Relaxed structures: MnAl4

In MnAl4, every Mn atom was replaced by V, Cr, Fe or Ni. Each began in the structure of MnAl4, and the atoms and the lattice relaxed within its symmetry.

MnAl4 (I4/m), spin-polarized, relaxed in LDA (our DFT code) (doubtful):
{"group": "I4/m", "cell": {"a": 6.414, "c": 3.277}, "sites": [["Al", "8h", 0.0961, 0.713, 0.5], ["Mn", "2a", 0, 0, 0]]}

MnAl4 (I4/m), spin-polarized, relaxed in r2SCAN (our DFT code) (doubtful):
{"group": "I4/m", "cell": {"a": 6.208, "c": 3.807}, "sites": [["Al", "8h", 0.1066, 0.7049, 0.5], ["Mn", "2a", 0, 0, 0]]}

MnAl4 (I4/m), spin-polarized, relaxed in HSE06 (our DFT code) (doubtful):
{"group": "I4/m", "cell": {"a": 6.375, "c": 3.954}, "sites": [["Al", "8h", 0.1031, 0.7023, 0.5], ["Mn", "2a", 0, 0, 0]]}

MnAl4 (I4/m), spin-polarized, relaxed in HSE12s (our DFT code) (doubtful):
{"group": "I4/m", "cell": {"a": 6.421, "c": 3.996}, "sites": [["Al", "8h", 0.1011, 0.7002, 0.5], ["Mn", "2a", 0, 0, 0]]}

VAl4 (I4/m), relaxed in LDA (our DFT code):
{"group": "I4/m", "cell": {"a": 6.317, "c": 3.635}, "sites": [["Al", "8h", 0.1071, 0.7085, 0.5], ["V", "2a", 0, 0, 0]]}

VAl4 (I4/m), relaxed in r2SCAN (our DFT code):
{"group": "I4/m", "cell": {"a": 6.36, "c": 3.681}, "sites": [["Al", "8h", 0.1066, 0.7079, 0.5], ["V", "2a", 0, 0, 0]]}

VAl4 (I4/m), relaxed in HSE06 (our DFT code):
{"group": "I4/m", "cell": {"a": 6.38, "c": 3.668}, "sites": [["Al", "8h", 0.1072, 0.7102, 0.5], ["V", "2a", 0, 0, 0]]}

VAl4 (I4/m), relaxed in HSE12s (our DFT code):
{"group": "I4/m", "cell": {"a": 6.366, "c": 3.67}, "sites": [["Al", "8h", 0.107, 0.7105, 0.5], ["V", "2a", 0, 0, 0]]}

CrAl4 (I4/m), spin-polarized, relaxed in PBEsol (VASP):
{"group": "I4/m", "cell": {"a": 6.44, "c": 3.439}, "sites": [["Al", "8h", 0.1015, 0.7105, 0.5], ["Cr", "2a", 0, 0, 0]]}

CrAl4 (I4/m), spin-polarized, relaxed in LDA (our DFT code):
{"group": "I4/m", "cell": {"a": 6.398, "c": 3.385}, "sites": [["Al", "8h", 0.101, 0.7114, 0.5], ["Cr", "2a", 0, 0, 0]]}

CrAl4 (I4/m), spin-polarized, relaxed in r2SCAN (our DFT code) (doubtful):
{"group": "I4/m", "cell": {"a": 6.255, "c": 3.819}, "sites": [["Al", "8h", 0.1044, 0.7047, 0.5], ["Cr", "2a", 0, 0, 0]]}

CrAl4 (I4/m), spin-polarized, relaxed in HSE06 (our DFT code):
{"group": "I4/m", "cell": {"a": 6.441, "c": 3.451}, "sites": [["Al", "8h", 0.1019, 0.7115, 0.5], ["Cr", "2a", 0, 0, 0]]}

FeAl4 (I4/m), relaxed in LDA (our DFT code):
{"group": "I4/m", "cell": {"a": 6.08, "c": 3.627}, "sites": [["Al", "8h", 0.1032, 0.7084, 0.5], ["Fe", "2a", 0, 0, 0]]}

FeAl4 (I4/m), relaxed in r2SCAN (our DFT code):
{"group": "I4/m", "cell": {"a": 6.116, "c": 3.679}, "sites": [["Al", "8h", 0.1037, 0.7079, 0.5], ["Fe", "2a", 0, 0, 0]]}

FeAl4 (I4/m), relaxed in HSE06 (our DFT code):
{"group": "I4/m", "cell": {"a": 6.101, "c": 3.705}, "sites": [["Al", "8h", 0.1054, 0.7092, 0.5], ["Fe", "2a", 0, 0, 0]]}

FeAl4 (I4/m), relaxed in HSE12s (our DFT code):
{"group": "I4/m", "cell": {"a": 6.081, "c": 3.723}, "sites": [["Al", "8h", 0.1063, 0.7094, 0.5], ["Fe", "2a", 0, 0, 0]]}

NiAl4 (I4/m), relaxed in PBEsol (VASP):
{"group": "I4/m", "cell": {"a": 6.112, "c": 3.838}, "sites": [["Al", "8h", 0.106, 0.7047, 0.5], ["Ni", "2a", 0, 0, 0]]}

NiAl4 (I4/m), relaxed in LDA (our DFT code):
{"group": "I4/m", "cell": {"a": 6.05, "c": 3.802}, "sites": [["Al", "8h", 0.1063, 0.7048, 0.5], ["Ni", "2a", 0, 0, 0]]}

NiAl4 (I4/m), relaxed in HSE06 (our DFT code):
{"group": "I4/m", "cell": {"a": 6.124, "c": 3.854}, "sites": [["Al", "8h", 0.1067, 0.7038, 0.5], ["Ni", "2a", 0, 0, 0]]}

NiAl4 (I4/m), relaxed in HSE12s (our DFT code):
{"group": "I4/m", "cell": {"a": 6.126, "c": 3.842}, "sites": [["Al", "8h", 0.1062, 0.7043, 0.5], ["Ni", "2a", 0, 0, 0]]}
